Relaxed structures: CsRbSn2Br6

In CsRbSn2Br6, every Sn atom was replaced by Ge or Pb. Each began in the structure of CsRbSn2Br6, and the atoms and the lattice relaxed within its symmetry.

CsRbSn2Br6 (P4/mmm), unstable to distortion according to a learned potential, relaxed in PBE (GPAW):
{"group": "P4/mmm", "cell": {"a": 5.892, "c": 23.573}, "sites": [["Br", "2e", 0, 0.5, 0.5], ["Br", "2f", 0, 0.5, 0], ["Br", "2h", 0.5, 0.5, 0.1246], ["Br", "2h", 0.5, 0.5, 0.3746], ["Br", "4i", 0, 0.5, 0.2456], ["Cs", "2g", 0, 0, 0.3748], ["Rb", "2g", 0, 0, 0.1253], ["Sn", "1c", 0.5, 0.5, 0], ["Sn", "1d", 0.5, 0.5, 0.5], ["Sn", "2h", 0.5, 0.5, 0.2484]]}

CsRbSn2Br6 (P4/mmm), unstable to distortion according to a learned potential, relaxed in LAK (VASP):
{"group": "P4/mmm", "cell": {"a": 5.886, "c": 23.555}, "sites": [["Br", "2e", 0, 0.5, 0.5], ["Br", "2f", 0, 0.5, 0], ["Br", "2h", 0.5, 0.5, 0.1249], ["Br", "2h", 0.5, 0.5, 0.3748], ["Br", "4i", 0, 0.5, 0.2448], ["Cs", "2g", 0, 0, 0.3755], ["Rb", "2g", 0, 0, 0.1269], ["Sn", "1c", 0.5, 0.5, 0], ["Sn", "1d", 0.5, 0.5, 0.5], ["Sn", "2h", 0.5, 0.5, 0.248]]}

CsRbPb2Br6 (P4/mmm), unstable to distortion according to a learned potential, relaxed in PBE (GPAW):
{"group": "P4/mmm", "cell": {"a": 5.994, "c": 23.979}, "sites": [["Br", "2e", 0, 0.5, 0.5], ["Br", "2f", 0, 0.5, 0], ["Br", "2h", 0.5, 0.5, 0.1247], ["Br", "2h", 0.5, 0.5, 0.3747], ["Br", "4i", 0, 0.5, 0.2463], ["Cs", "2g", 0, 0, 0.3748], ["Pb", "1c", 0.5, 0.5, 0], ["Pb", "1d", 0.5, 0.5, 0.5], ["Pb", "2h", 0.5, 0.5, 0.2488], ["Rb", "2g", 0, 0, 0.1252]]}

CsRbPb2Br6 (P4/mmm), unstable to distortion according to a learned potential, relaxed in LAK (VASP):
{"group": "P4/mmm", "cell": {"a": 5.975, "c": 23.899}, "sites": [["Br", "2e", 0, 0.5, 0.5], ["Br", "2f", 0, 0.5, 0], ["Br", "2h", 0.5, 0.5, 0.1249], ["Br", "2h", 0.5, 0.5, 0.3749], ["Br", "4i", 0, 0.5, 0.2477], ["Cs", "2g", 0, 0, 0.375], ["Pb", "1c", 0.5, 0.5, 0], ["Pb", "1d", 0.5, 0.5, 0.5], ["Pb", "2h", 0.5, 0.5, 0.2493], ["Rb", "2g", 0, 0, 0.1256]]}

CsRbGe2Br6 (P4/mmm), held on the lattice of CsRbSn2Br6, relaxed in PBE (GPAW):
{"group": "P4/mmm", "cell": {"a": 5.892, "c": 23.573}, "sites": [["Br", "2e", 0, 0.5, 0.5], ["Br", "2f", 0, 0.5, 0], ["Br", "2h", 0.5, 0.5, 0.1232], ["Br", "2h", 0.5, 0.5, 0.3781], ["Br", "4i", 0, 0.5, 0.2367], ["Cs", "2g", 0, 0, 0.3858], ["Ge", "1c", 0.5, 0.5, 0], ["Ge", "1d", 0.5, 0.5, 0.5], ["Ge", "2h", 0.5, 0.5, 0.2374], ["Rb", "2g", 0, 0, 0.1332]]}
